Relaxed structures: PdNiIn3

Films of PdNiIn3 with (10-10) faces were cut to different thicknesses. Each has the bulk's composition, and bare surfaces. The in-plane lattice was held at the bulk's, and all atoms relaxed.

PdNiIn3 (P-3m1), relaxed in PBEsol:
{"group": "P-3m1", "cell": {"a": 4.445, "c": 10.808}, "sites": [["In", "1a", 0, 0, 0], ["In", "1b", 0, 0, 0.5], ["In", "2d", "1/3", "2/3", 0.331], ["In", "2d", "1/3", "2/3", 0.8136], ["Ni", "2d", "1/3", "2/3", 0.5688], ["Pd", "2d", "1/3", "2/3", 0.0774]]}

The (10-10) surface of PdNiIn3 (P-3m1), 3.8 Å film, relaxed in r2SCAN:
10
Lattice="4.4698 0 0 0 10.8714 0 0 0 15.5666" pbc="T T F"
In 0 3.54 6.279
In 0 8.764 6.463
Pd 0 0.863 6.65
Ni 0 6.238 6.933
In 2.235 0 7.783
In 2.235 5.436 7.783
Ni 0 4.633 8.633
Pd 0 10.008 8.916
In 0 2.107 9.104
In 0 7.331 9.287

The (10-10) surface of PdNiIn3 (P-3m1), 3.8 Å film, relaxed in PBEsol:
10
Lattice="4.4454 0 0 0 10.8076 0 0 0 15.5666" pbc="T T F"
In 0 3.498 6.3
In 0 8.731 6.473
Pd 0 0.83 6.632
Ni 0 6.21 6.932
In 2.223 0 7.783
In 2.223 5.404 7.783
Ni 0 4.598 8.635
Pd 0 9.977 8.935
In 0 2.076 9.093
In 0 7.31 9.266

The (10-10) surface of PdNiIn3 (P-3m1), 7.7 Å film, relaxed in r2SCAN:
20
Lattice="4.4698 0 0 0 10.8714 0 0 0 19.4165" pbc="T T F"
In 0 3.567 6.502
In 0 8.758 6.519
Pd 0 0.863 6.573
Ni 0 6.21 6.846
In 2.235 10.857 7.594
In 2.235 5.609 7.724
Ni 0 4.684 9.017
In 0 1.964 9.106
Pd 0 10.052 9.099
In 0 7.271 9.287
In 2.235 3.6 10.129
Pd 2.235 0.82 10.317
In 2.235 8.907 10.31
Ni 2.235 6.187 10.4
In 0 5.263 11.692
In 0 0.015 11.822
Ni 2.235 4.661 12.57
Pd 2.235 10.009 12.843
In 2.235 2.114 12.897
In 2.235 7.304 12.914

The (10-10) surface of PdNiIn3 (P-3m1), 7.7 Å film, relaxed in PBEsol:
20
Lattice="4.4454 0 0 0 10.8076 0 0 0 19.4165" pbc="T T F"
In 0 3.545 6.518
In 0 8.716 6.539
Pd 0 0.857 6.587
Ni 0 6.181 6.857
In 2.223 10.796 7.607
In 2.223 5.573 7.733
Ni 0 4.663 9.025
In 0 1.958 9.109
Pd 0 10.004 9.105
In 0 7.238 9.289
In 2.223 3.57 10.128
Pd 2.223 0.803 10.312
In 2.223 8.85 10.307
Ni 2.223 6.145 10.392
In 0 5.235 11.684
In 0 0.011 11.81
Ni 2.223 4.627 12.559
Pd 2.223 9.951 12.829
In 2.223 2.091 12.877
In 2.223 7.263 12.899

The (10-10) surface of PdNiIn3 (P-3m1), 11.5 Å film, relaxed in r2SCAN:
30
Lattice="4.4698 0 0 0 10.8714 0 0 0 23.2664" pbc="T T F"
In 0 3.578 6.435
In 0 8.726 6.431
Pd 0 0.862 6.554
Ni 0 6.165 6.834
In 2.235 10.82 7.563
In 2.235 5.533 7.748
In 0 2.017 9.045
Pd 0 10.043 9.033
Ni 0 4.694 9.084
In 0 7.297 9.194
Pd 2.235 0.831 10.291
In 2.235 3.609 10.276
Ni 2.235 6.216 10.421
In 2.235 8.888 10.352
In 0 0 11.633
In 0 5.436 11.633
Ni 2.235 4.656 12.845
In 2.235 1.984 12.914
In 2.235 7.262 12.99
Pd 2.235 10.04 12.975
In 0 3.575 14.072
Pd 0 0.828 14.233
Ni 0 6.177 14.182
In 0 8.855 14.221
In 2.235 5.338 15.519
In 2.235 0.051 15.704
Ni 0 4.707 16.432
Pd 0 10.01 16.712
In 0 2.146 16.835
In 0 7.293 16.831

The (10-10) surface of PdNiIn3 (P-3m1), 11.5 Å film, relaxed in PBEsol:
30
Lattice="4.4454 0 0 0 10.8076 0 0 0 23.2664" pbc="T T F"
In 0 3.552 6.461
In 0 8.683 6.456
Pd 0 0.851 6.576
Ni 0 6.135 6.854
In 2.223 10.756 7.583
In 2.223 5.497 7.766
Pd 0 9.994 9.046
In 0 2.005 9.059
Ni 0 4.669 9.096
In 0 7.261 9.209
Pd 2.223 0.817 10.294
In 2.223 3.581 10.285
Ni 2.223 6.173 10.426
In 2.223 8.834 10.362
In 0 0 11.633
In 0 5.404 11.633
Ni 2.223 4.634 12.84
In 2.223 1.974 12.904
In 2.223 7.227 12.981
Pd 2.223 9.991 12.973
In 0 3.547 14.058
Pd 0 0.814 14.22
Ni 0 6.138 14.17
In 0 8.803 14.207
In 2.223 5.311 15.501
In 2.223 0.052 15.683
Ni 0 4.673 16.413
Pd 0 9.956 16.69
In 0 2.124 16.811
In 0 7.255 16.806

The (10-10) surface of PdNiIn3 (P-3m1), 15.4 Å film, relaxed in r2SCAN:
40
Lattice="4.4698 0 0 0 10.8714 0 0 0 27.1162" pbc="T T F"
In 0 3.581 6.403
In 0 8.709 6.42
Pd 0 0.874 6.52
Ni 0 6.159 6.829
In 2.235 10.864 7.55
In 2.235 5.536 7.758
In 0 2.031 9.03
Pd 0 10.056 8.985
Ni 0 4.695 9.057
In 0 7.297 9.197
Pd 2.235 0.847 10.281
In 2.235 3.624 10.297
In 2.235 8.901 10.312
Ni 2.235 6.218 10.426
In 0 0.026 11.597
In 0 5.422 11.641
In 2.235 2.029 12.89
Ni 2.235 4.682 12.919
In 2.235 7.285 12.932
Pd 2.235 10.033 12.918
Pd 0 0.838 14.198
In 0 3.587 14.184
Ni 0 6.189 14.197
In 0 8.843 14.226
In 2.235 5.45 15.475
In 2.235 10.845 15.519
Ni 0 4.653 16.69
In 0 1.97 16.804
In 0 7.247 16.819
Pd 0 10.024 16.835
In 2.235 3.575 17.919
Pd 2.235 0.815 18.131
Ni 2.235 6.177 18.059
In 2.235 8.841 18.086
In 0 5.335 19.358
In 0 0.007 19.567
Ni 2.235 4.712 20.287
Pd 2.235 9.997 20.596
In 2.235 2.162 20.696
In 2.235 7.291 20.713

The (10-10) surface of PdNiIn3 (P-3m1), 15.4 Å film, relaxed in PBEsol:
40
Lattice="4.4454 0 0 0 10.8076 0 0 0 27.1162" pbc="T T F"
In 0 3.556 6.443
In 0 8.667 6.462
Pd 0 0.866 6.558
Ni 0 6.13 6.865
In 2.223 10.796 7.579
In 2.223 5.498 7.788
Pd 0 10.007 9.011
In 0 2.019 9.056
Ni 0 4.671 9.087
In 0 7.261 9.225
Pd 2.223 0.832 10.294
In 2.223 3.595 10.316
In 2.223 8.847 10.33
Ni 2.223 6.175 10.443
In 0 0.024 11.609
In 0 5.387 11.654
In 2.223 2.016 12.892
Ni 2.223 4.659 12.922
In 2.223 7.249 12.934
Pd 2.223 9.982 12.922
Pd 0 0.826 14.194
In 0 3.559 14.183
Ni 0 6.149 14.195
In 0 8.792 14.224
In 2.223 5.421 15.462
In 2.223 10.784 15.508
Ni 0 4.632 16.674
In 0 1.961 16.786
In 0 7.213 16.8
Pd 0 9.975 16.822
In 2.223 3.547 17.891
Ni 2.223 6.137 18.03
Pd 2.223 0.801 18.105
In 2.223 8.789 18.06
In 0 5.31 19.329
In 0 0.012 19.538
Ni 2.223 4.677 20.252
Pd 2.223 9.941 20.559
In 2.223 2.141 20.655
In 2.223 7.251 20.674
